Computed properties of Ti6NbMoC4 (R3m)

The starting structure is that of Ti2C (Fd-3m), with 1/8 of the Ti replaced by Nb and 1/8 of the Ti replaced by Mo in one ordered arrangement.

The geometry is from PBEsol (420 eV cutoff) under symmetry constraints. Values from the hybrid HSE06 follow a separate relaxation.

Computing times, on virtual CPUs of a shared Intel Xeon server
Method | k-points | One run
PBEsol | 6×6×6 | 77 s on 1 CPU
r2SCAN | 6×6×6 | 2.4 min on 1 CPU
HSE06 | 6×6×6 | 2.1 min on 6 CPUs
HSE03+SOC | 6×6×6 | 7.9 min on 16 CPUs
One run is the wall time to compute the 12-atom cell from scratch, at fixed geometry with those k-points, plus any analysis of its bands, orbitals and charges, which differs between methods.

The formation energy's elemental references include diamond-cubic C. The resistivity is only the part that phonons cause in a perfect, ordered crystal, by the Boltzmann equation with harmonic phonons and no thermal expansion. In tests, half of 74 compounds measured 1.1 to 2 times r2SCAN's value, or 1.2 to 2.1 times PBEsol's, in part from their defects. A quarter measured more, carbides often several times as much, and a few about a third less than was computed. With a mean free path under about 3 nm a real metal's resistivity begins to saturate. That is left out, and may be why PBEsol puts titanium's and vanadium's about 25% high. The mean over directions is the inverse of the mean conductivity, and is near a polycrystal's value. HSE06 tends to make a metal's bands too wide and its moments too large, so a GGA is often nearer to measurement.

{"space_group": "R3m (No. 160, hexagonal axes)", "abc_angstrom": [6.031, 6.031, 14.673], "angles": [90, 90, 120], "sites": [["C", "9b", 0.3366, 0.1683, 0.2907], ["C", "3a", 0, 0, 0.1249], ["Ti", "9b", 0.3259, 0.1629, 0.0421], ["Ti", "9b", 0.1627, 0.3255, 0.2083], ["Nb", "3a", 0, 0, 0.3721], ["Mo", "3a", 0, 0, 0.8796]]}

Formation energy (eV/atom): PBEsol gives −0.616, HSE06 gives −0.668
Volume per atom (Å³): PBEsol gives 12.84, HSE06 gives 12.90
Resistivity from phonons at 300 K (mean over directions), in μΩ cm: PBEsol gives 51.7
Bulk modulus (GPa): PBEsol gives 170

It has no band gap in PBEsol, and the states at the Fermi level are mainly Ti d. It has none in HSE06 or HSE03+SOC either.

At 0 K, PBEsol finds no imaginary vibration in a supercell of 96 atoms.